Relaxed structures: BaMoO3

The amount of Na in BaMoO3 was varied, by putting it in place of one Ba atom in cells of 70, 40 and 20 atoms. In each cell the atoms and the lattice relaxed.

BaMoO3 (Pm-3m), relaxed in LDA (Quantum ESPRESSO):
{"group": "Pm-3m", "cell": {"a": 3.986}, "sites": [["Ba", "1a", 0, 0, 0], ["Mo", "1b", 0.5, 0.5, 0.5], ["O", "3c", 0, 0.5, 0.5]]}

BaMoO3 (Pm-3m), relaxed in HISS (our DFT code):
{"group": "Pm-3m", "cell": {"a": 4.003}, "sites": [["Ba", "1a", 0, 0, 0], ["Mo", "1b", 0.5, 0.5, 0.5], ["O", "3c", 0, 0.5, 0.5]]}

Na substituting for Ba in BaMoO3 (Pm-3m), 7.14% Na, relaxed in r2SCAN (our DFT code):
{"group": "R-3", "cell": {"a": 15.076, "c": 13.95}, "sites": [["Ba", "3b", 0, 0, 0.5], ["Ba", "18f", 0.0464, 0.2367, 0.166], ["Ba", "18f", 0.048, 0.2382, 0.667], ["Mo", "6c", 0, 0, 0.2473], ["Mo", "18f", 0.0467, 0.2355, 0.9177], ["Mo", "18f", 0.0479, 0.2384, 0.4168], ["Na", "3a", 0, 0, 0], ["O", "9d", 0, 0.5, 0.5], ["O", "9e", 0, 0.5, 0], ["O", "18f", 0.0228, 0.6186, 0.333], ["O", "18f", 0.0235, 0.1183, 0.8344], ["O", "18f", 0.0238, 0.119, 0.3326], ["O", "18f", 0.0246, 0.6189, 0.8327], ["O", "18f", 0.0711, 0.8568, 0.4999], ["O", "18f", 0.0714, 0.8586, 0.9999]]}

Na substituting for Ba in BaMoO3 (Pm-3m), 7.14% Na, relaxed in PBEsol (our DFT code):
{"group": "R-3", "cell": {"a": 14.967, "c": 13.846}, "sites": [["Ba", "3b", 0, 0, 0.5], ["Ba", "18f", 0.0467, 0.2366, 0.1657], ["Ba", "18f", 0.0479, 0.2383, 0.6669], ["Mo", "6c", 0, 0, 0.2478], ["Mo", "18f", 0.047, 0.236, 0.9174], ["Mo", "18f", 0.0478, 0.2384, 0.4166], ["Na", "3a", 0, 0, 0], ["O", "9d", 0, 0.5, 0.5], ["O", "9e", 0, 0.5, 0], ["O", "18f", 0.0233, 0.6188, 0.3332], ["O", "18f", 0.0237, 0.1185, 0.8341], ["O", "18f", 0.0238, 0.1189, 0.3327], ["O", "18f", 0.0246, 0.6191, 0.8329], ["O", "18f", 0.0714, 0.857, 0.4999], ["O", "18f", 0.0715, 0.8582, 0.9999]]}

Na substituting for Ba in BaMoO3 (Pm-3m), 7.14% Na, relaxed in r2SCAN+SOC (our DFT code):
{"group": "R-3", "cell": {"a": 15.074, "c": 13.949}, "sites": [["Ba", "3b", 0, 0, 0.5], ["Ba", "18f", 0.0464, 0.2368, 0.166], ["Ba", "18f", 0.048, 0.2383, 0.667], ["Mo", "6c", 0, 0, 0.2473], ["Mo", "18f", 0.0467, 0.2355, 0.9177], ["Mo", "18f", 0.0479, 0.2384, 0.4168], ["Na", "3a", 0, 0, 0], ["O", "9d", 0, 0.5, 0.5], ["O", "9e", 0, 0.5, 0], ["O", "18f", 0.0229, 0.6187, 0.333], ["O", "18f", 0.0235, 0.1183, 0.8343], ["O", "18f", 0.0238, 0.119, 0.3326], ["O", "18f", 0.0246, 0.6188, 0.8328], ["O", "18f", 0.0711, 0.8568, 0.4999], ["O", "18f", 0.0715, 0.8584, 0.9999]]}

Na substituting for Ba in BaMoO3 (Pm-3m), 7.14% Na, relaxed in HSE06 (our DFT code):
{"group": "R-3", "cell": {"a": 14.988, "c": 13.866}, "sites": [["Ba", "3b", 0, 0, 0.5], ["Ba", "18f", 0.0458, 0.2369, 0.1664], ["Ba", "18f", 0.0483, 0.2382, 0.6673], ["Mo", "6c", 0, 0, 0.2467], ["Mo", "18f", 0.0461, 0.2349, 0.9181], ["Mo", "18f", 0.0482, 0.2385, 0.417], ["Na", "3a", 0, 0, 0], ["O", "9d", 0, 0.5, 0.5], ["O", "9e", 0, 0.5, 0], ["O", "18f", 0.0226, 0.6188, 0.3329], ["O", "18f", 0.0231, 0.1178, 0.8347], ["O", "18f", 0.0236, 0.1186, 0.3324], ["O", "18f", 0.0251, 0.6189, 0.8321], ["O", "18f", 0.0705, 0.8561, 0.4997], ["O", "18f", 0.0724, 0.8595, 0.9997]]}

Na substituting for Ba in BaMoO3 (Pm-3m), 12.5% Na, relaxed in r2SCAN (our DFT code):
{"group": "Pm-3m", "cell": {"a": 8.038}, "sites": [["Ba", "1b", 0.5, 0.5, 0.5], ["Ba", "3c", 0, 0.5, 0.5], ["Ba", "3d", 0, 0, 0.5], ["Mo", "8g", 0.2474, 0.2474, 0.2474], ["Na", "1a", 0, 0, 0], ["O", "12i", 0, 0.2487, 0.2487], ["O", "12j", 0.249, 0.249, 0.5]]}

Na substituting for Ba in BaMoO3 (Pm-3m), 12.5% Na, relaxed in PBEsol (our DFT code):
{"group": "Pm-3m", "cell": {"a": 7.986}, "sites": [["Ba", "1b", 0.5, 0.5, 0.5], ["Ba", "3c", 0, 0.5, 0.5], ["Ba", "3d", 0, 0, 0.5], ["Mo", "8g", 0.2478, 0.2478, 0.2478], ["Na", "1a", 0, 0, 0], ["O", "12i", 0, 0.2491, 0.2491], ["O", "12j", 0.2492, 0.2492, 0.5]]}

Na substituting for Ba in BaMoO3 (Pm-3m), 12.5% Na, relaxed in r2SCAN+SOC (our DFT code):
{"group": "Pm-3m", "cell": {"a": 8.039}, "sites": [["Ba", "1b", 0.5, 0.5, 0.5], ["Ba", "3c", 0, 0.5, 0.5], ["Ba", "3d", 0, 0, 0.5], ["Mo", "8g", 0.2474, 0.2474, 0.2474], ["Na", "1a", 0, 0, 0], ["O", "12i", 0, 0.2487, 0.2487], ["O", "12j", 0.249, 0.249, 0.5]]}

Na substituting for Ba in BaMoO3 (Pm-3m), 12.5% Na, relaxed in HSE06 (our DFT code):
{"group": "Pm-3m", "cell": {"a": 7.991}, "sites": [["Ba", "1b", 0.5, 0.5, 0.5], ["Ba", "3c", 0, 0.5, 0.5], ["Ba", "3d", 0, 0, 0.5], ["Mo", "8g", 0.2473, 0.2473, 0.2473], ["Na", "1a", 0, 0, 0], ["O", "12i", 0, 0.2485, 0.2485], ["O", "12j", 0.2489, 0.2489, 0.5]]}

Na substituting for Ba in BaMoO3 (Pm-3m), 25% Na, relaxed in r2SCAN (our DFT code):
{"group": "Im-3m", "cell": {"a": 7.998}, "sites": [["Ba", "6b", 0, 0, 0.5], ["Mo", "8c", 0.25, 0.25, 0.25], ["Na", "2a", 0, 0, 0], ["O", "24h", 0, 0.2499, 0.2499]]}

Na substituting for Ba in BaMoO3 (Pm-3m), 25% Na, relaxed in PBEsol (our DFT code):
{"group": "Im-3m", "cell": {"a": 7.952}, "sites": [["Ba", "6b", 0, 0, 0.5], ["Mo", "8c", 0.25, 0.25, 0.25], ["Na", "2a", 0, 0, 0], ["O", "24h", 0, 0.25, 0.25]]}

Na substituting for Ba in BaMoO3 (Pm-3m), 25% Na, relaxed in LDA (Quantum ESPRESSO):
{"group": "Im-3m", "cell": {"a": 7.903}, "sites": [["Ba", "6b", 0, 0, 0.5], ["Mo", "8c", 0.25, 0.25, 0.25], ["Na", "2a", 0, 0, 0], ["O", "24h", 0, 0.2499, 0.2499]]}

Na substituting for Ba in BaMoO3 (Pm-3m), 25% Na, relaxed in r2SCAN+SOC (our DFT code):
{"group": "Im-3m", "cell": {"a": 7.999}, "sites": [["Ba", "6b", 0, 0, 0.5], ["Mo", "8c", 0.25, 0.25, 0.25], ["Na", "2a", 0, 0, 0], ["O", "24h", 0, 0.2499, 0.2499]]}

Na substituting for Ba in BaMoO3 (Pm-3m), 25% Na, relaxed in HSE06 (our DFT code):
{"group": "Im-3m", "cell": {"a": 7.952}, "sites": [["Ba", "6b", 0, 0, 0.5], ["Mo", "8c", 0.25, 0.25, 0.25], ["Na", "2a", 0, 0, 0], ["O", "24h", 0, 0.2498, 0.2498]]}

Na substituting for Ba in BaMoO3 (Pm-3m), 25% Na, relaxed in HISS (our DFT code):
{"group": "Im-3m", "cell": {"a": 7.926}, "sites": [["Ba", "6b", 0, 0, 0.5], ["Mo", "8c", 0.25, 0.25, 0.25], ["Na", "2a", 0, 0, 0], ["O", "24h", 0, 0.2498, 0.2498]]}
